Trigonal LiBiBr6 from first principles

This crystal was built from LiBiF6 (R-3) by replacing F by Br.

Method
PBEsol: plane-wave DFT (VASP), gave the structure
PET-MAD-S 1.6: machine-learned potential, relaxed for itself

Computing times, on virtual CPUs of a shared server
Method | k-points | One run
PBEsol (VASP) | 5×5×5 | 6.1 min on 1 CPU
r2SCAN (VASP) | 5×5×5 | 11 min on 2 CPUs
PET-MAD-S 1.6 | n/a | under 1 s on 1 CPU
One run is the wall time to compute the 8-atom cell from scratch, at fixed geometry with those k-points, plus any analysis of its bands, orbitals and charges, which differs between methods.

A machine-learned potential finds that this structure, once disturbed, distorts and gains at least 152 meV per atom. The formation energy's elemental references include the Br2 molecule.

Properties
Property | Method and value
Formation energy (eV/atom) | PBEsol gives −0.716, PET-MAD-S 1.6 gives −0.792
Volume per atom (Å³) | PBEsol gives 28.39, PET-MAD-S 1.6 gives 30.01
Bulk modulus (GPa) | PET-MAD-S 1.6 gives 14

It has no band gap in PBEsol. Local-orbital AM05 in the program SIESTA has no result, as it relaxes the crystal to another structure.

Stability
At 0 K, PBEsol finds almost no stiffness against one strain.

Structure
The crystal is trigonal (R-3). Its primitive cell in extended XYZ format, in Å:
8
Lattice="3.3169 1.915 5.9602 -3.3169 1.915 5.9602 0 -3.8301 5.9602" pbc="T T T"
Li 0 0 8.94
Br 2.24 0.078 10.355
Br -1.052 -1.978 10.355
Br -1.187 1.901 10.355
Br 1.052 1.978 7.526
Br 1.187 -1.901 7.526
Br -2.24 -0.078 7.526
Bi 0 0 0

Li has 6 Br at 2.65 Å; Bi has 6 Br at 2.75 Å.